Relaxed structures: YWN3

In YWN3, every Y atom was replaced by Sc, In or Lu. Each began in the structure of YWN3, and the atoms and the lattice relaxed within its symmetry.

InWN3 (R3c), relaxed in r2SCAN:
{"group": "R3c", "cell": {"a": 5.372, "c": 14.549}, "sites": [["In", "6a", 0, 0, 0.4858], ["N", "18b", 0.0014, 0.3859, 0.0373], ["W", "6a", 0, 0, 0.2593]]}

InWN3 (R3c), relaxed in PBEsol:
{"group": "R3c", "cell": {"a": 5.362, "c": 14.418}, "sites": [["In", "6a", 0, 0, 0.0127], ["N", "18b", 0.0551, 0.3362, 0.297], ["W", "6a", 0, 0, 0.2396]]}

InWN3 (R3c), held on the lattice of YWN3, relaxed in r2SCAN:
{"group": "R3c", "cell": {"a": 5.544, "c": 13.776}, "sites": [["In", "6a", 0, 0, 0.0085], ["N", "18b", 0.003, 0.3882, 0.9643], ["W", "6a", 0, 0, 0.2417]]}

InWN3 (R3c), held on the lattice of YWN3, relaxed in PBEsol:
{"group": "R3c", "cell": {"a": 5.523, "c": 13.595}, "sites": [["In", "6a", 0, 0, 0.4939], ["N", "18b", 0.0554, 0.3343, 0.3679], ["W", "6a", 0, 0, 0.2594]]}
